Relaxed structures: HfSe2

In a sheet of HfSe2, one Hf atom in 12 was replaced by Ti, Pt or Bi. All runs used one cell of 36 atoms, in which the atoms and the in-plane lattice relaxed.

A sheet of HfSe2, relaxed in PBE (CP2K):
36
Lattice="0 13.0055 0 -11.2631 -6.5028 0 0 0 16.1744" pbc="T T F"
Se -9.386 -5.419 6.51
Se -7.509 -2.168 6.51
Se -3.754 -2.168 6.51
Se -9.386 1.084 6.51
Se -5.632 1.084 6.51
Se -1.877 1.084 6.51
Se -7.509 4.335 6.51
Se -3.754 4.335 6.51
Se 0 4.335 6.51
Se -5.632 7.587 6.51
Se -1.877 7.587 6.51
Se 0 10.838 6.51
Hf -9.386 -3.251 8.087
Hf -5.632 -3.251 8.087
Hf -7.509 0 8.087
Hf -3.754 0 8.087
Hf 0 0 8.087
Hf -9.386 3.251 8.087
Hf -5.632 3.251 8.087
Hf -1.877 3.251 8.087
Hf -7.509 6.503 8.087
Hf -3.754 6.503 8.087
Hf 0 6.503 8.087
Hf -1.877 9.754 8.087
Se -7.509 -4.335 9.665
Se -9.386 -1.084 9.665
Se -5.632 -1.084 9.665
Se -1.877 -1.084 9.665
Se -7.509 2.168 9.665
Se -3.754 2.168 9.665
Se 0 2.168 9.665
Se -9.386 5.419 9.665
Se -5.632 5.419 9.665
Se -1.877 5.419 9.665
Se -3.754 8.67 9.665
Se 0 8.67 9.665

Ti substituting for Hf in a sheet of HfSe2, 1 in 12, relaxed in PBEsol (VASP):
36
Lattice="0 12.7856 0 -11.0727 -6.3928 0 0 0 16.1744" pbc="T T F"
Se -9.291 -5.364 6.545
Se -7.389 -2.137 6.513
Se -3.687 -2.129 6.51
Se -1.781 1.028 6.545
Se -9.229 1.075 6.513
Se -5.527 1.062 6.513
Se -7.385 4.264 6.51
Se -3.683 4.256 6.513
Se 0 4.258 6.51
Se -5.546 7.455 6.513
Se -1.844 7.468 6.513
Se 0 10.729 6.545
Hf -9.239 -3.217 8.087
Hf -5.536 -3.196 8.087
Hf -7.382 0 8.087
Hf -3.667 0 8.087
Ti 0 0 8.087
Hf -9.239 3.217 8.087
Hf -5.536 3.196 8.087
Hf -1.834 3.176 8.087
Hf -7.405 6.393 8.087
Hf -3.691 6.393 8.087
Hf 0 6.393 8.087
Hf -1.834 9.61 8.087
Se -1.781 -1.028 9.629
Se 0 2.057 9.629
Se -9.291 5.364 9.629
Se -7.385 -4.264 9.665
Se -9.229 -1.075 9.661
Se -5.527 -1.062 9.661
Se -7.389 2.137 9.661
Se -3.687 2.129 9.665
Se -5.546 5.331 9.661
Se -1.844 5.318 9.661
Se -3.683 8.53 9.661
Se 0 8.528 9.665

Ti substituting for Hf in a sheet of HfSe2, 1 in 12, relaxed in PBE (CP2K):
36
Lattice="0 12.9559 0 -11.2202 -6.478 0 0 0 16.1744" pbc="T T F"
Se -9.408 -5.432 6.535
Se -7.487 -2.166 6.507
Se -3.736 -2.157 6.504
Se -1.812 1.046 6.535
Se -9.352 1.089 6.507
Se -5.601 1.077 6.507
Se -7.484 4.321 6.504
Se -3.733 4.312 6.507
Se 0 4.314 6.504
Se -5.619 7.555 6.507
Se -1.868 7.567 6.507
Se 0 10.864 6.535
Hf -9.363 -3.261 8.087
Hf -5.61 -3.239 8.087
Hf -7.48 0 8.087
Hf -3.715 0 8.087
Ti 0 0 8.087
Hf -5.61 3.239 8.087
Hf -1.857 3.217 8.087
Hf -9.363 3.261 8.087
Hf -7.506 6.478 8.087
Hf -3.74 6.478 8.087
Hf 0 6.478 8.087
Hf -1.857 9.739 8.087
Se -1.812 -1.046 9.64
Se 0 2.092 9.64
Se -9.408 5.432 9.64
Se -7.484 -4.321 9.671
Se -9.352 -1.089 9.667
Se -5.601 -1.077 9.667
Se -7.487 2.166 9.667
Se -3.736 2.157 9.671
Se -5.619 5.401 9.667
Se -1.868 5.389 9.667
Se -3.733 8.644 9.667
Se 0 8.642 9.671

Pt substituting for Hf in a sheet of HfSe2, 1 in 12, relaxed in PBEsol (VASP):
36
Lattice="0 12.7692 0 -11.0585 -6.3846 0 0 0 16.1744" pbc="T T F"
Se -9.309 -5.375 6.531
Se -7.381 -2.137 6.513
Se -3.679 -2.124 6.511
Se -1.749 1.01 6.531
Se -9.219 1.076 6.513
Se -5.518 1.061 6.513
Se -3.678 4.248 6.513
Se 0 4.248 6.511
Se -7.38 4.261 6.511
Se -5.541 7.446 6.513
Se -1.84 7.46 6.513
Se 0 10.749 6.531
Hf -9.234 -3.224 8.087
Hf -5.529 -3.192 8.087
Hf -7.372 0 8.087
Hf -3.65 0 8.087
Pt 0 0 8.087
Hf -9.234 3.224 8.087
Hf -5.529 3.192 8.087
Hf -1.825 3.161 8.087
Hf -7.409 6.385 8.087
Hf -3.686 6.385 8.087
Hf 0 6.385 8.087
Hf -1.825 9.608 8.087
Se -1.749 -1.01 9.643
Se 0 2.02 9.643
Se -9.309 5.375 9.643
Se -7.38 -4.261 9.663
Se -9.219 -1.076 9.661
Se -5.518 -1.061 9.661
Se -7.381 2.137 9.661
Se -3.679 2.124 9.663
Se -5.541 5.324 9.661
Se -1.84 5.309 9.661
Se -3.678 8.521 9.661
Se 0 8.521 9.663

Pt substituting for Hf in a sheet of HfSe2, 1 in 12, relaxed in PBE (CP2K):
36
Lattice="0 12.9442 0 -11.21 -6.4721 0 0 0 16.1744" pbc="T T F"
Se -9.423 -5.44 6.524
Se -7.48 -2.165 6.507
Se -3.73 -2.154 6.505
Se -1.787 1.032 6.524
Se -9.345 1.089 6.507
Se -5.595 1.077 6.507
Se -7.48 4.318 6.505
Se -3.73 4.307 6.507
Se 0 4.307 6.505
Se -5.615 7.549 6.507
Se -1.865 7.561 6.507
Se 0 10.88 6.524
Hf -9.359 -3.266 8.087
Hf -5.605 -3.236 8.087
Hf -7.473 0 8.087
Hf -3.702 0 8.087
Pt 0 0 8.087
Hf -5.605 3.236 8.087
Hf -1.851 3.206 8.087
Hf -9.359 3.266 8.087
Hf -7.508 6.472 8.087
Hf -3.737 6.472 8.087
Hf 0 6.472 8.087
Hf -1.851 9.738 8.087
Se -7.48 -4.318 9.669
Se -9.345 -1.089 9.667
Se -5.595 -1.077 9.667
Se -1.787 -1.032 9.651
Se 0 2.064 9.651
Se -7.48 2.165 9.667
Se -3.73 2.154 9.669
Se -9.423 5.44 9.651
Se -5.615 5.395 9.667
Se -1.865 5.383 9.667
Se -3.73 8.637 9.667
Se 0 8.637 9.669

Bi substituting for Hf in a sheet of HfSe2, 1 in 12, relaxed in PBEsol (VASP):
36
Lattice="0 12.9154 0 -11.1851 -6.4577 0 0 0 16.1744" pbc="T T F"
Se -9.138 -5.276 6.464
Se -3.731 -2.154 6.515
Se -7.427 -2.132 6.518
Se -9.318 1.04 6.518
Se -5.625 1.092 6.518
Se -2.047 1.182 6.464
Se -7.454 4.303 6.515
Se -3.758 4.326 6.518
Se 0 4.309 6.515
Se -5.56 7.549 6.518
Se -1.867 7.498 6.518
Se 0 10.552 6.464
Hf -9.311 -3.212 8.087
Hf -5.593 -3.229 8.087
Hf -7.457 0 8.087
Hf -3.748 0 8.087
Bi 0 0 8.087
Hf -9.311 3.212 8.087
Hf -5.593 3.229 8.087
Hf -1.874 3.246 8.087
Hf -7.437 6.458 8.087
Hf -3.728 6.458 8.087
Hf 0 6.458 8.087
Hf -1.874 9.67 8.087
Se -7.454 -4.303 9.66
Se -2.047 -1.182 9.711
Se -5.625 -1.092 9.656
Se -9.318 -1.04 9.656
Se -7.427 2.132 9.656
Se -3.731 2.154 9.66
Se 0 2.364 9.711
Se -9.138 5.276 9.711
Se -5.56 5.366 9.656
Se -1.867 5.417 9.656
Se -3.758 8.589 9.656
Se 0 8.607 9.66

Bi substituting for Hf in a sheet of HfSe2, 1 in 12, relaxed in PBE (CP2K):
36
Lattice="0 13.0901 0 -11.3363 -6.545 0 0 0 16.1744" pbc="T T F"
Se -9.254 -5.343 6.452
Se -7.528 -2.159 6.512
Se -3.782 -2.184 6.505
Se -9.442 1.054 6.512
Se -5.702 1.105 6.512
Se -2.082 1.202 6.452
Se -7.554 4.361 6.505
Se -3.808 4.386 6.512
Se 0 4.367 6.505
Se -5.634 7.65 6.512
Se -1.894 7.599 6.512
Se 0 10.686 6.452
Hf -9.439 -3.259 8.087
Hf -5.668 -3.273 8.087
Hf -7.558 0 8.087
Hf -3.794 0 8.087
Bi 0 0 8.087
Hf -9.439 3.259 8.087
Hf -5.668 3.273 8.087
Hf -1.897 3.286 8.087
Hf -7.542 6.545 8.087
Hf -3.779 6.545 8.087
Hf 0 6.545 8.087
Hf -1.897 9.804 8.087
Se -7.554 -4.361 9.669
Se -2.082 -1.202 9.723
Se -9.442 -1.054 9.662
Se -5.702 -1.105 9.662
Se -7.528 2.159 9.662
Se -3.782 2.184 9.669
Se 0 2.404 9.723
Se -9.254 5.343 9.723
Se -5.634 5.44 9.662
Se -1.894 5.491 9.662
Se -3.808 8.704 9.662
Se 0 8.723 9.669
